Monoclinic Cs2LiGaHF5 from first principles

Cs2LiGaHF5 was built from Cs2LiGaF6 (P-3m1) by replacing 16.7% of the F by H in an ordered pattern.

How was it computed?
The geometry is from PBEsol (our DFT code, 420 eV cutoff) under symmetry constraints. Values from the machine-learned potential PET-MAD-S 1.6 and LDA (GPAW) follow a separate relaxation.

Computing times, on virtual CPUs of a shared Intel Xeon (Granite Rapids) server
Method | k-points | One run
PBEsol (our DFT code) | 5×5×5 | 81 s on 1 CPU
LDA (GPAW) | 5×5×5 | not given
PET-MAD-S 1.6 | n/a | under 1 s on 1 CPU
One run is the wall time to compute the 10-atom cell from scratch, at fixed geometry with those k-points, plus any analysis of its bands, orbitals and charges, which differs between methods.

Where are the atoms?
The crystal is monoclinic (Cm). Its primitive cell in POSCAR format:
Cs2LiGaHF5
1.0
6.1502 -0.0526 0.0173
-3.1206 5.4051 0
0.0144 0.0083 5.0609
Li H F Ga Cs
1 1 5 1 2
Direct
0.9599 0.98 0.513
0.2761 0.138 0.1904
0.859 0.1409 0.2421
0.859 0.7181 0.2421
0.1416 0.8597 0.7522
0.1416 0.2818 0.7522
0.7243 0.8621 0.7963
0.0257 0.0128 0.0107
0.682 0.341 0.7359
0.3308 0.6654 0.2651

What does the calculation predict?
Property | Method and value
Band gap (eV) | PBEsol gives 5.66, LDA gives 5.72
Formation energy (eV/atom) | PBEsol gives −2.432, PET-MAD-S 1.6 gives −2.641, LDA gives −2.599
Volume per atom (Å³) | PBEsol gives 16.74, PET-MAD-S 1.6 gives 16.93, LDA gives 15.47
Bulk modulus (GPa) | PBEsol gives 24, PET-MAD-S 1.6 gives 26

In PBEsol the gap is indirect; the valence edge is mainly H s and F p; the conduction edge is mainly Cs s and Ga s. Local-orbital PBE in the program CP2K disagrees on the volume per atom, giving 18.30 Å³.

What is known of its stability?
At 0 K, PBEsol finds no imaginary vibration at the zone centre. Its PBEsol energy of mixing from Cs2LiGaF6 and Cs2LiGaH6 in the P-3m1 structure is −17 meV/atom.